Relaxed structures: CsScCdBr6

In CsScCdBr6, every Sc atom was replaced by Ga, In or Lu. Each began in the structure of CsScCdBr6, and the atoms and the lattice relaxed within its symmetry.

CsScCdBr6 (P312), relaxed in LDA (GPAW):
{"group": "P312", "cell": {"a": 6.845, "c": 7.867}, "sites": [["Br", "6l", 0.3213, 0.0276, 0.3045], ["Cd", "1f", "2/3", "1/3", 0.5], ["Cs", "1c", "1/3", "2/3", 0], ["Sc", "1b", 0, 0, 0.5]]}

CsScCdBr6 (P312), relaxed in mBEEF (VASP):
{"group": "P312", "cell": {"a": 7.164, "c": 8.027}, "sites": [["Br", "6l", 0.3195, 0.0367, 0.3043], ["Cd", "1f", "2/3", "1/3", 0.5], ["Cs", "1c", "1/3", "2/3", 0], ["Sc", "1b", 0, 0, 0.5]]}

CsGaCdBr6 (P312), relaxed in PBEsol (our DFT code):
{"group": "P312", "cell": {"a": 6.851, "c": 8.093}, "sites": [["Br", "6l", 0.3101, 0.0197, 0.3154], ["Cd", "1f", "2/3", "1/3", 0.5], ["Cs", "1c", "1/3", "2/3", 0], ["Ga", "1b", 0, 0, 0.5]]}

CsGaCdBr6 (P312), relaxed in r2SCAN (our DFT code):
{"group": "P312", "cell": {"a": 6.907, "c": 8.23}, "sites": [["Br", "6l", 0.3091, 0.0187, 0.3179], ["Cd", "1f", "2/3", "1/3", 0.5], ["Cs", "1c", "1/3", "2/3", 0], ["Ga", "1b", 0, 0, 0.5]]}

CsGaCdBr6 (P312), relaxed in LDA (GPAW):
{"group": "P312", "cell": {"a": 6.715, "c": 7.939}, "sites": [["Br", "6l", 0.3115, 0.0159, 0.313], ["Cd", "1f", "2/3", "1/3", 0.5], ["Cs", "1c", "1/3", "2/3", 0], ["Ga", "1b", 0, 0, 0.5]]}

CsGaCdBr6 (P312), relaxed in mBEEF (VASP):
{"group": "P312", "cell": {"a": 7.038, "c": 8.045}, "sites": [["Br", "6l", 0.3068, 0.0254, 0.3135], ["Cd", "1f", "2/3", "1/3", 0.5], ["Cs", "1c", "1/3", "2/3", 0], ["Ga", "1b", 0, 0, 0.5]]}

CsInCdBr6 (P312), relaxed in PBEsol (our DFT code):
{"group": "P312", "cell": {"a": 7.012, "c": 8.111}, "sites": [["Br", "6l", 0.3255, 0.0297, 0.3072], ["Cd", "1f", "2/3", "1/3", 0.5], ["Cs", "1c", "1/3", "2/3", 0], ["In", "1b", 0, 0, 0.5]]}

CsInCdBr6 (P312), relaxed in r2SCAN (our DFT code):
{"group": "P312", "cell": {"a": 7.062, "c": 8.264}, "sites": [["Br", "6l", 0.3241, 0.0274, 0.3103], ["Cd", "1f", "2/3", "1/3", 0.5], ["Cs", "1c", "1/3", "2/3", 0], ["In", "1b", 0, 0, 0.5]]}

CsInCdBr6 (P312), relaxed in LDA (GPAW):
{"group": "P312", "cell": {"a": 6.864, "c": 7.937}, "sites": [["Br", "6l", 0.3265, 0.0256, 0.3046], ["Cd", "1f", "2/3", "1/3", 0.5], ["Cs", "1c", "1/3", "2/3", 0], ["In", "1b", 0, 0, 0.5]]}

CsInCdBr6 (P312), relaxed in mBEEF (VASP):
{"group": "P312", "cell": {"a": 7.182, "c": 8.069}, "sites": [["Br", "6l", 0.3222, 0.0353, 0.3044], ["Cd", "1f", "2/3", "1/3", 0.5], ["Cs", "1c", "1/3", "2/3", 0], ["In", "1b", 0, 0, 0.5]]}

CsLuCdBr6 (P312), relaxed in PBEsol (our DFT code):
{"group": "P312", "cell": {"a": 7.094, "c": 8.046}, "sites": [["Br", "6l", 0.3298, 0.0366, 0.3023], ["Cd", "1f", "2/3", "1/3", 0.5], ["Cs", "1c", "1/3", "2/3", 0], ["Lu", "1b", 0, 0, 0.5]]}

CsLuCdBr6 (P312), relaxed in r2SCAN (our DFT code):
{"group": "P312", "cell": {"a": 7.151, "c": 8.209}, "sites": [["Br", "6l", 0.3293, 0.0337, 0.3058], ["Cd", "1f", "2/3", "1/3", 0.5], ["Cs", "1c", "1/3", "2/3", 0], ["Lu", "1b", 0, 0, 0.5]]}

CsLuCdBr6 (P312), relaxed in LDA (GPAW):
{"group": "P312", "cell": {"a": 6.962, "c": 7.82}, "sites": [["Br", "6l", 0.3309, 0.0351, 0.2978], ["Cd", "1f", "2/3", "1/3", 0.5], ["Cs", "1c", "1/3", "2/3", 0], ["Lu", "1b", 0, 0, 0.5]]}

CsLuCdBr6 (P312), relaxed in mBEEF (VASP):
{"group": "P312", "cell": {"a": 7.271, "c": 7.985}, "sites": [["Br", "6l", 0.3262, 0.0423, 0.2993], ["Cd", "1f", "2/3", "1/3", 0.5], ["Cs", "1c", "1/3", "2/3", 0], ["Lu", "1b", 0, 0, 0.5]]}

CsGaCdBr6 (P312), held on the lattice of CsScCdBr6, relaxed in HSE06 (our DFT code):
{"group": "P312", "cell": {"a": 7.106, "c": 8.165}, "sites": [["Br", "6l", 0.3074, 0.028, 0.3176], ["Cd", "1f", "2/3", "1/3", 0.5], ["Cs", "1c", "1/3", "2/3", 0], ["Ga", "1b", 0, 0, 0.5]]}

CsGaCdBr6 (P312), held on the lattice of CsScCdBr6, relaxed in PBEsol (our DFT code):
{"group": "P312", "cell": {"a": 6.988, "c": 8.043}, "sites": [["Br", "6l", 0.3095, 0.0257, 0.315], ["Cd", "1f", "2/3", "1/3", 0.5], ["Cs", "1c", "1/3", "2/3", 0], ["Ga", "1b", 0, 0, 0.5]]}

CsGaCdBr6 (P312), held on the lattice of CsScCdBr6, relaxed in r2SCAN (our DFT code):
{"group": "P312", "cell": {"a": 7.046, "c": 8.204}, "sites": [["Br", "6l", 0.3083, 0.024, 0.3182], ["Cd", "1f", "2/3", "1/3", 0.5], ["Cs", "1c", "1/3", "2/3", 0], ["Ga", "1b", 0, 0, 0.5]]}

CsGaCdBr6 (P312), held on the lattice of CsScCdBr6, relaxed in LDA (GPAW):
{"group": "P312", "cell": {"a": 6.844, "c": 7.868}, "sites": [["Br", "6l", 0.311, 0.0222, 0.3121], ["Cd", "1f", "2/3", "1/3", 0.5], ["Cs", "1c", "1/3", "2/3", 0], ["Ga", "1b", 0, 0, 0.5]]}

CsGaCdBr6 (P312), held on the lattice of CsScCdBr6, relaxed in mBEEF (VASP):
{"group": "P312", "cell": {"a": 7.163, "c": 8.024}, "sites": [["Br", "6l", 0.3061, 0.0298, 0.3133], ["Cd", "1f", "2/3", "1/3", 0.5], ["Cs", "1c", "1/3", "2/3", 0], ["Ga", "1b", 0, 0, 0.5]]}
